Relaxed structures: BaPtAl6

One point defect at a time was put into BaPtAl6: Pt-on-Al antisite (5-fold site); Ba vacancy; Al interstitial. The perfect cell has 32 atoms. Its lattice was held, and the atoms relaxed.

A neutral Pt-on-Al antisite (5-fold site) in BaPtAl6 (P4/mmm), 32-atom cell, relaxed in r2SCAN (VASP):
{"group": "I4mm", "cell": {"a": 8.805, "c": 17.031}, "sites": [["Al", "2a", 0, 0, 0.3205], ["Al", "2a", 0, 0, 0.6725], ["Al", "2a", 0, 0, 0.828], ["Al", "4b", 0, 0.5, 0.1702], ["Al", "4b", 0, 0.5, 0.3279], ["Al", "8d", 0, 0.2357, 0.0823], ["Al", "8d", 0, 0.2469, 0.4197], ["Al", "8d", 0, 0.2492, 0.5802], ["Al", "8d", 0, 0.2507, 0.9209], ["Ba", "8c", 0.2494, 0.2494, 0.2503], ["Pt", "2a", 0, 0, 0.1683], ["Pt", "8c", 0.25, 0.25, 0.5002]]}

A neutral Pt-on-Al antisite (5-fold site) in BaPtAl6 (P4/mmm), 32-atom cell, relaxed in PBEsol (VASP):
{"group": "I4mm", "cell": {"a": 8.747, "c": 16.978}, "sites": [["Al", "2a", 0, 0, 0.3186], ["Al", "2a", 0, 0, 0.6734], ["Al", "2a", 0, 0, 0.8272], ["Al", "4b", 0, 0.5, 0.1715], ["Al", "4b", 0, 0.5, 0.3268], ["Al", "8d", 0, 0.2369, 0.0832], ["Al", "8d", 0, 0.2467, 0.4189], ["Al", "8d", 0, 0.2498, 0.5807], ["Al", "8d", 0, 0.2508, 0.9205], ["Ba", "8c", 0.2497, 0.2497, 0.2504], ["Pt", "2a", 0, 0, 0.1687], ["Pt", "8c", 0.2498, 0.2498, 0.5002]]}

A neutral Ba vacancy in BaPtAl6 (P4/mmm), 32-atom cell, relaxed in r2SCAN (VASP):
{"group": "I4/mmm", "cell": {"a": 8.805, "c": 17.031}, "sites": [["Al", "16m", 0.2399, 0.2399, 0.077], ["Al", "16n", 0, 0.2454, 0.1737], ["Al", "16n", 0, 0.2541, 0.334], ["Ba", "2b", 0, 0, 0.5], ["Ba", "4c", 0, 0.5, 0], ["Pt", "4d", 0, 0.5, 0.25], ["Pt", "4e", 0, 0, 0.258]]}

A neutral Ba vacancy in BaPtAl6 (P4/mmm), 32-atom cell, relaxed in PBEsol (VASP):
{"group": "I4/mmm", "cell": {"a": 8.747, "c": 16.978}, "sites": [["Al", "16m", 0.2394, 0.2394, 0.0761], ["Al", "16n", 0, 0.2457, 0.1738], ["Al", "16n", 0, 0.2542, 0.3352], ["Ba", "2b", 0, 0, 0.5], ["Ba", "4c", 0, 0.5, 0], ["Pt", "4d", 0, 0.5, 0.25], ["Pt", "4e", 0, 0, 0.2585]]}

A neutral Al interstitial in BaPtAl6 (P4/mmm), 32-atom cell, relaxed in r2SCAN (VASP):
{"group": "I4/mmm", "cell": {"a": 8.805, "c": 17.031}, "sites": [["Al", "2a", 0, 0, 0], ["Al", "4e", 0, 0, 0.1673], ["Al", "4e", 0, 0, 0.3271], ["Al", "8g", 0, 0.5, 0.1742], ["Al", "16n", 0, 0.2495, 0.4192], ["Al", "16n", 0, 0.2632, 0.083], ["Ba", "8f", 0.25, 0.25, 0.25], ["Pt", "8h", 0.2492, 0.2492, 0]]}

A neutral Al interstitial in BaPtAl6 (P4/mmm), 32-atom cell, relaxed in PBEsol (VASP):
{"group": "I4/mmm", "cell": {"a": 8.747, "c": 16.978}, "sites": [["Al", "2a", 0, 0, 0], ["Al", "4e", 0, 0, 0.1683], ["Al", "4e", 0, 0, 0.3255], ["Al", "8g", 0, 0.5, 0.1752], ["Al", "16n", 0, 0.249, 0.4188], ["Al", "16n", 0, 0.2641, 0.0836], ["Ba", "8f", 0.25, 0.25, 0.25], ["Pt", "8h", 0.2488, 0.2488, 0]]}
